In2Sc3BN6 (Pm)

In2Sc3BN6 was built from Y2Sc3GaN6 (Pm; itself made from ScN by substitution) by replacing Y by In, then replacing Ga by B.

Method
We optimised the atoms and lattice with plane-wave r2SCAN in VASP, keeping the symmetry. We then ran the hybrid HSE06 (VASP) on the result. For comparison we relaxed it with PBEsol (VASP) and the machine-learned potential MACE-MPA-0+D3(BJ).

Computing times, on virtual CPUs of a shared AMD EPYC server
Method | k-points | One run
r2SCAN (VASP) | 5×8×3 | 3.9 min on 2 CPUs
PBEsol (VASP) | 5×8×3 | 3 min on 1 CPU
HSE06 (VASP) | 3×5×2 | 11 min on 16 CPUs
MACE-MPA-0+D3(BJ) | n/a | under 1 s on 1 CPU
One run is the wall time to compute the 12-atom cell from scratch, at fixed geometry with those k-points, plus any analysis of its bands, orbitals and charges, which differs between methods. Semilocal runs correct the energies, forces and stresses of HSE06 (VASP) for a coarse k-mesh, and a single run's time leaves them out.

An atom moved by 1.0 Å as the cell relaxed, so its bonds may not be those that it was built with. A machine-learned potential finds that this structure, once disturbed, distorts and gains at least 77 meV per atom. The HSE06 k-mesh is coarse, which can put its gap about 0.05 eV off.

Structure
The crystal is monoclinic (Pm). Its primitive cell in POSCAR format:
In2Sc3BN6
1.0
5.7187 0 -0.2088
0 3.1334 0
-0.2916 0 7.8582
N Sc B In
6 3 1 2
Direct
0.6382 0 0.8894
0.1335 0.5 0.8265
0.9745 0 0.4845
0.8044 0.5 0.1438
0.491 0.5 0.5033
0.2878 0 0.2002
0.0512 0 0.9975
0.1509 0.5 0.341
0.6251 0 0.305
0.6721 0.5 0.9849
0.337 0 0.6824
0.8342 0.5 0.6416

Sc has 6 N at 2.01 to 2.45 Å; B has 3 N at 1.41 to 1.74 Å.

Properties
Method | Band gap (eV) | Formation energy (eV/atom) | Volume per atom (Å³) | Highest TO phonon at Γ (cm⁻¹)
r2SCAN | 1.55 | −0.983 | 11.72 | n/a
HSE06 | 2.28 | n/a | n/a | n/a
PBEsol | 1.11 | −0.893 | 11.51 | 1173
MACE-MPA-0+D3(BJ) | n/a | −0.938 | 11.59 | 1172

In r2SCAN the gap is direct; the valence edge is mainly N p.

Stability
At 0 K, r2SCAN finds a vibration that is very soft or unstable.